Relaxed structures: Al3B5N8

In Al3B5N8, one N atom in 16 (site 4 of 6) was replaced by C, O or S. All runs used one cell of 32 atoms, in which the atoms and the lattice relaxed.

Al3B5N8 (Cm), relaxed in PBEsol (Quantum ESPRESSO):
{"group": "Cm", "cell": {"a": 9.681, "b": 5.505, "c": 4.831, "beta": 110.63}, "sites": [["Al", "2a", 0.0034, 0, 0.0084], ["Al", "2a", 0.249, 0.5, 0.4955], ["Al", "2a", 0.4959, 0, 0.9926], ["B", "2a", 0.2504, 0, 0.5], ["B", "4b", 0.2528, 0.2449, 0.005], ["B", "4b", 0.4969, 0.2562, 0.495], ["N", "2a", 0.1956, 0.5, 0.09], ["N", "2a", 0.2028, 0, 0.1454], ["N", "2a", 0.4313, 0, 0.5953], ["N", "2a", 0.449, 0.5, 0.6076], ["N", "4b", 0.1849, 0.2273, 0.6346], ["N", "4b", 0.4267, 0.2499, 0.148]]}

C substituting for N (site 4 of 6) in Al3B5N8 (Cm), 1 in 16, spin-polarized, relaxed in PBEsol (Quantum ESPRESSO):
32
Lattice="0.0103 -5.47 0.0109 -4.8735 -2.726 0.057 -1.524 -2.7141 -9.0879" pbc="T T T"
Al -6.372 -8.179 -8.998
N -3.935 -6.933 -7.387
N -3.942 -3.954 -7.432
N -1.52 -5.477 -7.257
N -1.677 -2.69 -7.325
B -4.79 -8.19 -6.78
B -2.333 -6.846 -6.789
B -2.35 -4.03 -6.822
Al -4.798 -5.438 -6.745
N -4.925 -8.207 -5.157
N -2.237 -6.829 -5.191
C -2.175 -4.099 -5.249
N -4.954 -5.435 -4.9
B -0.769 -6.8 -4.552
Al -3.255 -8.211 -4.502
B -5.627 -6.848 -4.488
Al -3.208 -5.447 -4.429
N -0.706 -4.218 -2.852
N -0.746 -1.238 -2.88
N -3.36 -2.726 -2.703
N -3.202 -5.465 -2.641
B -4.004 -6.858 -2.174
B -1.583 -5.461 -2.243
B -4.005 -4.064 -2.184
Al -1.598 -2.734 -2.233
N -3.896 -6.827 -0.619
N -1.722 -5.461 -0.633
N -3.907 -4.095 -0.617
N -1.753 -2.73 -0.391
B -2.451 -6.802 0.013
Al -0.01 -5.464 -0.036
B -2.45 -4.122 0.009

O substituting for N (site 4 of 6) in Al3B5N8 (Cm), 1 in 16, relaxed in PBEsol (Quantum ESPRESSO):
32
Lattice="0.0118 -5.4852 0.0152 -4.8736 -2.7324 -0.0185 -1.6679 -2.7144 -9.0871" pbc="T T T"
Al -6.514 -8.199 -9.072
N -4.13 -3.961 -7.489
N -4.084 -6.942 -7.417
N -1.855 -2.729 -7.316
N -1.694 -5.447 -7.246
B -2.585 -4.05 -6.894
B -4.948 -8.175 -6.824
B -2.456 -6.853 -6.785
Al -4.98 -5.459 -6.793
O -2.677 -4.095 -5.415
N -5.053 -8.199 -5.2
N -2.299 -6.839 -5.22
N -5.069 -5.449 -4.952
Al -3.328 -8.17 -4.575
B -0.869 -6.801 -4.541
Al -3.279 -5.496 -4.519
B -5.243 -6.866 -4.345
N -0.793 -1.226 -2.894
N -0.648 -4.23 -2.796
N -3.334 -2.776 -2.769
N -3.168 -5.433 -2.711
B -1.583 -5.476 -2.252
Al -1.589 -2.742 -2.258
B -3.977 -6.899 -2.234
B -3.946 -4.091 -2.229
N -3.881 -6.853 -0.675
N -1.722 -5.479 -0.653
N -3.896 -4.111 -0.669
N -1.747 -2.742 -0.418
B -2.455 -6.825 -0.022
Al -0.013 -5.49 -0.034
B -2.444 -4.135 -0.022

S substituting for N (site 4 of 6) in Al3B5N8 (Cm), 1 in 16, spin-polarized, relaxed in PBEsol (Quantum ESPRESSO):
32
Lattice="-0.0335 -5.6352 -0.1106 -4.834 -2.8462 -0.0222 -1.564 -3.0096 -9.5647" pbc="T T T"
N -3.905 -4.341 -7.989
N -3.984 -7.387 -7.942
N -1.602 -5.779 -7.835
N -1.683 -2.993 -7.742
B -2.367 -4.394 -7.499
B -4.825 -8.697 -7.445
B -2.505 -7.333 -7.338
Al -4.742 -5.844 -7.183
N -4.92 -9.009 -5.987
N -2.42 -7.278 -5.752
B -0.922 -7.219 -5.48
S -2.159 -4.417 -5.418
N -4.952 -5.703 -5.22
Al -3.625 -8.522 -4.835
Al -3.245 -6.014 -4.606
B -5.452 -6.919 -4.454
N -0.698 -4.251 -2.901
N -3.35 -2.795 -2.864
N -3.183 -5.675 -2.813
N -0.708 -1.2 -2.704
B -3.986 -7.063 -2.34
B -1.603 -5.643 -2.329
B -4.051 -4.128 -2.294
Al -1.606 -2.737 -2.341
N -3.876 -7.058 -0.779
N -1.735 -5.601 -0.727
N -3.86 -4.219 -0.721
N -1.749 -2.841 -0.489
Al -4.847 -8.459 -0.164
B -2.44 -7.051 -0.167
Al -4.807 -5.647 -0.111
B -2.439 -4.247 -0.106
